Hexagonal TlMgCl3 from first principles

TlMgCl3 was modelled from CsCuCl3 (P63mc) by replacing Cu by Mg, then replacing Cs by Tl.

GPAW relaxed the cell in PBEsol, with GPAW's PBE PAW data sets, plane waves to 550 eV, Gaussian smearing of 0.02 eV. That geometry also served for the hybrid PBE0 (VASP) and rSCAN (VASP). A copy was also relaxed with the machine-learned potential PET-OMAD-S.

Computing times, on virtual CPUs of a shared server
Method | k-points | One run
PBEsol (GPAW) | 4×4×4 | 3.9 min on 2 CPUs
rSCAN (VASP) | 4×4×4 | not given
PBE0 (VASP) | 2×2×2 | not given
PET-OMAD-S | n/a | under 1 s on 1 CPU
One run is the wall time to compute the 10-atom cell from scratch, at fixed geometry with those k-points, plus any analysis of its bands, orbitals and charges, which differs between methods.

A machine-learned potential finds that this structure, once disturbed, distorts and gains at least 7 meV per atom. Spin-orbit coupling is left out of the properties listed below, though the crystal holds Tl.

Property | PBEsol | PBE0 | PET-OMAD-S | rSCAN
Band gap (eV) | 4.20 | 6.28 | n/a | 4.93
Formation energy (eV/atom) | −1.540 | n/a | −1.531 | n/a
Volume per atom (Å³) | 24.62 | n/a | 24.81 | n/a

In PBEsol the gap is indirect; the valence edge is mainly Cl p; the conduction edge is mainly Tl p.

At 0 K, PET-OMAD-S finds it unstable against strain.

The crystal is hexagonal (P63/mmc). Its primitive cell in fractional coordinates:
a, b, c = 6.839, 6.839, 6.078 Å; α, β, γ = 90°, 90°, 120°
Cl 0.165 0.33 0.271
Cl 0.33 0.165 0.771
Cl 0.835 0.165 0.771
Cl 0.835 0.67 0.771
Cl 0.67 0.835 0.271
Cl 0.165 0.835 0.271
Mg 0 0 0.521
Mg 0 0 0.021
Tl 0.3333 0.6667 0.771
Tl 0.6667 0.3333 0.271